Relaxed structures: TiNi2Al3

One point defect at a time was put into TiNi2Al3: Al vacancy (next to 6 Al and 6 Ni); Ni vacancy; Al-on-Ni antisite. The perfect cell has 24 atoms. Its lattice was held, and the atoms relaxed.

TiNi2Al3 (P-3m1), relaxed in PBE (VASP):
{"group": "P-3m1", "cell": {"a": 2.786, "c": 12.507}, "sites": [["Al", "1b", 0, 0, 0.5], ["Al", "2d", "1/3", "2/3", 0.1909], ["Ni", "2d", "1/3", "2/3", 0.6547], ["Ti", "1a", 0, 0, 0]]}

A neutral Al vacancy (next to 6 Al and 6 Ni) in TiNi2Al3 (P-3m1), 24-atom cell, relaxed in PBE (VASP):
{"group": "P-3m1", "cell": {"a": 5.572, "c": 12.507}, "sites": [["Al", "2d", "1/3", "2/3", 0.804], ["Al", "3f", 0, 0.5, 0.5], ["Al", "6i", 0.1674, 0.3348, 0.1916], ["Ni", "2d", "1/3", "2/3", 0.3489], ["Ni", "6i", 0.1635, 0.3269, 0.6539], ["Ti", "1a", 0, 0, 0], ["Ti", "3e", 0, 0.5, 0]]}

A neutral Ni vacancy in TiNi2Al3 (P-3m1), 24-atom cell, relaxed in PBE (VASP):
{"group": "P3m1", "cell": {"a": 5.572, "c": 12.507}, "sites": [["Al", "1a", 0, 0, 0.8088], ["Al", "1b", "1/3", "2/3", 0.1932], ["Al", "1c", "2/3", "1/3", 0.4969], ["Al", "3d", 0.1686, 0.3372, 0.4989], ["Al", "3d", 0.3349, 0.1674, 0.1927], ["Al", "3d", 0.5002, 0.0004, 0.8089], ["Ni", "1b", "1/3", "2/3", 0.6559], ["Ni", "3d", 0.0006, 0.5003, 0.3452], ["Ni", "3d", 0.3323, 0.1662, 0.6527], ["Ti", "1c", "2/3", "1/3", 0.9973], ["Ti", "3d", 0.1668, 0.3337, 0.0025]]}

A neutral Al-on-Ni antisite in TiNi2Al3 (P-3m1), 24-atom cell, relaxed in PBE (VASP):
{"group": "P3m1", "cell": {"a": 5.572, "c": 12.507}, "sites": [["Al", "1a", 0, 0, 0.3452], ["Al", "1a", 0, 0, 0.8104], ["Al", "1b", "1/3", "2/3", 0.1899], ["Al", "1c", "2/3", "1/3", 0.5], ["Al", "3d", 0.0003, 0.5002, 0.8101], ["Al", "3d", 0.1707, 0.3413, 0.509], ["Al", "3d", 0.3428, 0.1714, 0.1806], ["Ni", "1b", "1/3", "2/3", 0.6598], ["Ni", "3d", 0.0006, 0.5003, 0.3449], ["Ni", "3d", 0.3354, 0.1677, 0.6573], ["Ti", "1c", "2/3", "1/3", 0.9949], ["Ti", "3d", 0.1682, 0.3364, 0.9981]]}
